Relaxed structures: GaSb

One point defect at a time was put into GaSb: Ga vacancy; Sb-on-Ga antisite; Ga-on-Sb antisite. The perfect cell has 32 atoms. Its lattice was held, and the atoms relaxed.

A neutral Sb-on-Ga antisite in GaSb (F-43m), 32-atom cell, relaxed in PBE (VASP):
{"group": "I-43m", "cell": {"a": 12.429}, "sites": [["Ga", "6b", 0, 0, 0.5], ["Ga", "24g", 0.0016, 0.2532, 0.7468], ["Sb", "2a", 0, 0, 0], ["Sb", "8c", 0.137, 0.137, 0.137], ["Sb", "24g", 0.1239, 0.1239, 0.6247]]}
